Relaxed structures: Y4CuSeS2

In Y4CuSeS2, one Y atom in 16 (next to 2 Cu, 3 S and 1 Se) was replaced by Sc or Ta. All runs used one cell of 32 atoms, in which the atoms and the lattice relaxed.

Sc substituting for Y (next to 2 Cu, 3 S and 1 Se) in Y4CuSeS2 (P2/m), 1 in 16, relaxed in r2SCAN:
32
Lattice="-4.7085 0 -6.5829 6.9234 7.7898 0.0062 6.9234 -7.7898 0.0062" pbc="T T T"
Cu 2.247 -7.66 -6.534
Cu 2.247 -4.025 -6.534
Se -1.304 1.947 -6.539
Y 3.327 -1.972 -4.954
Y 3.327 5.867 -4.954
Sc 3.351 -5.842 -4.89
Y 0.003 -3.909 -4.883
Y -0.019 0.008 -4.887
Y 6.927 0.014 -4.877
Y 3.349 1.947 -4.923
Y -0.019 3.887 -4.887
S 4.543 -7.757 -3.322
S 4.543 -3.928 -3.322
S 8.032 -1.951 -3.283
S 1.108 -1.944 -3.289
S 4.571 -0.017 -3.284
S 1.11 1.947 -3.289
S 8.077 1.947 -3.308
S 4.571 3.912 -3.284
Y 5.773 -5.842 -1.678
Y 9.149 -3.904 -1.679
Y 2.226 0.009 -1.685
Y 9.152 0.008 -1.696
Y 9.152 3.887 -1.696
Y 5.81 -1.98 -1.623
Y 5.784 1.947 -1.643
Y 5.81 5.875 -1.623
Se 3.463 -1.953 0.003
Se 10.387 -1.942 0.009
Cu 6.919 0.017 -0.001
Se 10.388 1.947 0.009
Cu 6.919 3.878 -0.001

Sc substituting for Y (next to 2 Cu, 3 S and 1 Se) in Y4CuSeS2 (P2/m), 1 in 16, relaxed in PBEsol:
32
Lattice="-4.6203 0 -6.478 6.8053 7.7115 -0.0023 6.8053 -7.7115 -0.0023" pbc="T T T"
Cu 2.226 -7.549 -6.428
Cu 2.226 -4.019 -6.428
Se -1.281 1.928 -6.439
Y 3.298 -1.949 -4.852
Y 3.298 5.805 -4.852
Y 6.766 -3.863 -4.791
Y -0.039 0.008 -4.789
Y 6.786 0.012 -4.787
Y 3.326 1.928 -4.81
Y 6.786 3.844 -4.787
Sc 3.344 -5.784 -4.745
S 4.468 -7.684 -3.28
S 4.468 -3.883 -3.28
S 7.941 1.928 -3.269
S 1.092 -1.924 -3.244
S 7.897 -1.932 -3.246
S 4.499 -0.025 -3.24
S 1.094 1.928 -3.243
S 4.499 3.881 -3.24
Y 5.646 -5.784 -1.705
Y 2.216 -3.862 -1.707
Y 2.216 0.006 -1.694
Y 9.022 0.006 -1.709
Y 5.657 1.928 -1.666
Y 2.216 3.85 -1.694
Y 5.689 -1.969 -1.642
Y 5.689 5.825 -1.642
Se 3.404 -1.934 -0.003
Se 10.209 -1.922 -0.005
Cu 6.8 0.024 -0.012
Se 10.209 1.928 -0.005
Cu 6.8 3.832 -0.012

Sc substituting for Y (next to 2 Cu, 3 S and 1 Se) in Y4CuSeS2 (P2/m), 1 in 16, relaxed in HSE06:
32
Lattice="-4.6616 0 -6.5625 6.8729 7.7892 -0.007 6.8729 -7.7892 -0.007" pbc="T T T"
Cu 2.249 -7.627 -6.521
Cu 2.249 -4.057 -6.521
Se -1.287 1.947 -6.524
Y 6.843 -3.904 -4.867
Y 3.322 -1.971 -4.93
Y -0.03 0.01 -4.86
Y 6.866 0.015 -4.863
Y 3.357 1.947 -4.883
Y 6.866 3.88 -4.863
Y 3.322 5.866 -4.93
Sc 3.367 -5.842 -4.82
S 4.514 -7.758 -3.328
S 4.514 -3.926 -3.328
S 7.978 -1.95 -3.295
S 1.105 -1.944 -3.288
S 4.545 -0.025 -3.288
S 1.108 1.947 -3.287
S 8.024 1.947 -3.316
S 4.545 3.919 -3.288
Y 5.715 -5.842 -1.724
Y 2.235 -3.903 -1.722
Y 5.755 -1.985 -1.66
Y 2.232 0.009 -1.711
Y 9.108 0.009 -1.729
Y 5.724 1.947 -1.686
Y 2.232 3.886 -1.711
Y 5.755 5.88 -1.66
Se 3.436 -1.952 -0.004
Se 10.309 -1.942 -0.011
Cu 6.868 0.031 -0.016
Se 10.314 1.947 -0.011
Cu 6.868 3.864 -0.016

Ta substituting for Y (next to 2 Cu, 3 S and 1 Se) in Y4CuSeS2 (P2/m), 1 in 16, relaxed in r2SCAN:
32
Lattice="-4.7216 0 -6.5644 6.9182 7.7655 0.0236 6.9182 -7.7655 0.0236" pbc="T T T"
Se -1.257 -1.954 -6.551
Se 5.661 -1.929 -6.527
Se -1.359 1.941 -6.467
Se 5.659 1.941 -6.527
Cu 2.273 -7.544 -6.437
Cu 2.273 -4.104 -6.437
Ta 3.248 -5.824 -4.939
Y 0.016 -3.905 -4.867
Y 3.307 -2 -4.939
Y -0.035 0.009 -4.868
Y 3.334 1.941 -4.897
Y -0.035 3.874 -4.868
Y 3.307 5.883 -4.939
Y 6.934 0.022 -4.843
S 4.513 -7.698 -3.325
S 4.513 -3.951 -3.325
S 1.105 -1.932 -3.269
S 4.558 -0.022 -3.255
S 1.101 1.941 -3.264
S 8.115 1.941 -3.308
S 4.558 3.905 -3.255
S 8.023 -1.951 -3.245
Y 9.144 0.014 -1.68
Y 9.144 3.869 -1.68
Y 5.764 -5.824 -1.644
Y 9.121 -3.902 -1.615
Y 5.802 -1.993 -1.599
Y 2.203 0.02 -1.638
Y 5.779 1.941 -1.615
Y 5.802 5.876 -1.599
Cu 6.912 0.014 0.008
Cu 6.912 3.869 0.008

Ta substituting for Y (next to 2 Cu, 3 S and 1 Se) in Y4CuSeS2 (P2/m), 1 in 16, relaxed in PBEsol:
32
Lattice="-4.6328 0 -6.5045 6.7845 7.6489 0.026 6.7845 -7.6489 0.026" pbc="T T T"
Cu 2.248 -7.26 -6.352
Cu 2.248 -4.213 -6.352
Se -1.346 1.912 -6.413
Y 3.247 -1.982 -4.875
Y 3.247 5.806 -4.875
Y -0.014 -3.846 -4.798
Y 6.714 -3.835 -4.781
Y -0.071 0.01 -4.807
Y 6.77 0.022 -4.772
Y 3.305 1.912 -4.801
Ta 3.271 -5.737 -4.631
S 4.434 -7.623 -3.292
S 4.434 -3.85 -3.292
S 1.074 1.912 -3.251
S 1.078 -1.898 -3.247
S 7.863 -1.926 -3.221
S 4.47 -0.041 -3.227
S 7.917 1.912 -3.243
S 4.47 3.865 -3.227
Y 5.587 -5.737 -1.738
Y 2.215 -3.838 -1.732
Y 2.186 0.02 -1.666
Y 9 0.013 -1.706
Y 2.186 3.804 -1.666
Y 5.671 -1.994 -1.622
Y 5.641 1.912 -1.64
Y 5.671 5.819 -1.622
Se 3.391 -1.927 0.005
Se 10.175 -1.897 0.031
Cu 6.783 0.019 0.01
Se 10.182 1.912 0.031
Cu 6.783 3.805 0.01

Ta substituting for Y (next to 2 Cu, 3 S and 1 Se) in Y4CuSeS2 (P2/m), 1 in 16, relaxed in HSE06:
32
Lattice="-4.6814 0 -6.5655 6.8629 7.7352 0.0211 6.8629 -7.7352 0.0211" pbc="T T T"
Se -1.344 1.934 -6.474
Cu 2.268 -7.397 -6.429
Cu 2.268 -4.206 -6.429
Y 0.005 -3.897 -4.855
Y 3.282 -2.018 -4.931
Y -0.063 0.011 -4.858
Y 3.339 1.934 -4.86
Y 3.282 5.886 -4.931
Ta 3.273 -5.801 -4.756
Y 6.799 -3.878 -4.837
Y 6.868 0.03 -4.834
S 4.486 -7.695 -3.329
S 4.486 -3.908 -3.329
S 1.095 -1.92 -3.275
S 7.958 -1.948 -3.254
S 4.524 -0.036 -3.259
S 1.091 1.934 -3.276
S 8.019 1.934 -3.287
S 4.524 3.904 -3.259
Y 5.671 -5.801 -1.729
Y 2.237 -3.886 -1.747
Y 2.201 0.027 -1.66
Y 9.1 0.019 -1.725
Y 9.064 -3.895 -1.639
Y 5.742 -2.016 -1.634
Y 5.724 1.934 -1.648
Y 5.742 5.883 -1.634
Se 3.429 -1.95 0.005
Se 10.292 -1.918 0.026
Cu 6.865 0.021 0.008
Se 10.299 1.934 0.025
Cu 6.865 3.847 0.008
